Relaxed structures: Ta2WMoSe8

Biaxial strain was applied to Ta2WMoSe8 in the (0001) plane. Positive strain is tensile. The atoms and the rest of the lattice relaxed, so that the only stress is the imposed one.

Ta2WMoSe8 (P3m1), -3% biaxial strain in the (0001) plane, relaxed in PBE+D3(BJ) (VASP):
{"group": "P3m1", "cell": {"a": 3.253, "c": 25.612}, "sites": [["Mo", "1b", "1/3", "2/3", 0.125], ["Se", "1b", "1/3", "2/3", 0.306], ["Se", "1b", "1/3", "2/3", 0.4424], ["Se", "1b", "1/3", "2/3", 0.8091], ["Se", "1b", "1/3", "2/3", 0.9417], ["Se", "1c", "2/3", "1/3", 0.0592], ["Se", "1c", "2/3", "1/3", 0.1907], ["Se", "1c", "2/3", "1/3", 0.5573], ["Se", "1c", "2/3", "1/3", 0.6936], ["Ta", "1b", "1/3", "2/3", 0.6254], ["Ta", "1c", "2/3", "1/3", 0.3742], ["W", "1c", "2/3", "1/3", 0.8754]]}

Ta2WMoSe8 (P3m1), -1.5% biaxial strain in the (0001) plane, relaxed in PBE+D3(BJ) (VASP):
{"group": "P3m1", "cell": {"a": 3.303, "c": 25.496}, "sites": [["Mo", "1b", "1/3", "2/3", 0.1247], ["Se", "1b", "1/3", "2/3", 0.3062], ["Se", "1b", "1/3", "2/3", 0.4416], ["Se", "1b", "1/3", "2/3", 0.81], ["Se", "1b", "1/3", "2/3", 0.9415], ["Se", "1c", "2/3", "1/3", 0.0593], ["Se", "1c", "2/3", "1/3", 0.19], ["Se", "1c", "2/3", "1/3", 0.558], ["Se", "1c", "2/3", "1/3", 0.6934], ["Ta", "1b", "1/3", "2/3", 0.6257], ["Ta", "1c", "2/3", "1/3", 0.3739], ["W", "1c", "2/3", "1/3", 0.8757]]}

Ta2WMoSe8 (P3m1), +1.5% biaxial strain in the (0001) plane, relaxed in PBE+D3(BJ) (VASP):
{"group": "P3m1", "cell": {"a": 3.404, "c": 25.249}, "sites": [["Mo", "1b", "1/3", "2/3", 0.1243], ["Se", "1b", "1/3", "2/3", 0.3069], ["Se", "1b", "1/3", "2/3", 0.4407], ["Se", "1b", "1/3", "2/3", 0.8111], ["Se", "1b", "1/3", "2/3", 0.9411], ["Se", "1c", "2/3", "1/3", 0.0597], ["Se", "1c", "2/3", "1/3", 0.189], ["Se", "1c", "2/3", "1/3", 0.5589], ["Se", "1c", "2/3", "1/3", 0.6927], ["Ta", "1b", "1/3", "2/3", 0.6257], ["Ta", "1c", "2/3", "1/3", 0.3739], ["W", "1c", "2/3", "1/3", 0.8761]]}

Ta2WMoSe8 (P3m1), +3% biaxial strain in the (0001) plane, relaxed in PBE+D3(BJ) (VASP):
{"group": "P3m1", "cell": {"a": 3.454, "c": 25.122}, "sites": [["Mo", "1b", "1/3", "2/3", 0.1243], ["Se", "1b", "1/3", "2/3", 0.3073], ["Se", "1b", "1/3", "2/3", 0.4405], ["Se", "1b", "1/3", "2/3", 0.8114], ["Se", "1b", "1/3", "2/3", 0.9407], ["Se", "1c", "2/3", "1/3", 0.06], ["Se", "1c", "2/3", "1/3", 0.1887], ["Se", "1c", "2/3", "1/3", 0.5591], ["Se", "1c", "2/3", "1/3", 0.6923], ["Ta", "1b", "1/3", "2/3", 0.6256], ["Ta", "1c", "2/3", "1/3", 0.374], ["W", "1c", "2/3", "1/3", 0.8761]]}

Ta2WMoSe8 (P3m1), +3% biaxial strain in the (0001) plane, other dimensions held, relaxed in PBE+D3(BJ) (VASP):
{"group": "P3m1", "cell": {"a": 3.454, "c": 25.374}, "sites": [["Mo", "1b", "1/3", "2/3", 0.1242], ["Se", "1b", "1/3", "2/3", 0.3079], ["Se", "1b", "1/3", "2/3", 0.4398], ["Se", "1b", "1/3", "2/3", 0.812], ["Se", "1b", "1/3", "2/3", 0.9402], ["Se", "1c", "2/3", "1/3", 0.0605], ["Se", "1c", "2/3", "1/3", 0.188], ["Se", "1c", "2/3", "1/3", 0.5598], ["Se", "1c", "2/3", "1/3", 0.6918], ["Ta", "1b", "1/3", "2/3", 0.6257], ["Ta", "1c", "2/3", "1/3", 0.3739], ["W", "1c", "2/3", "1/3", 0.8761]]}
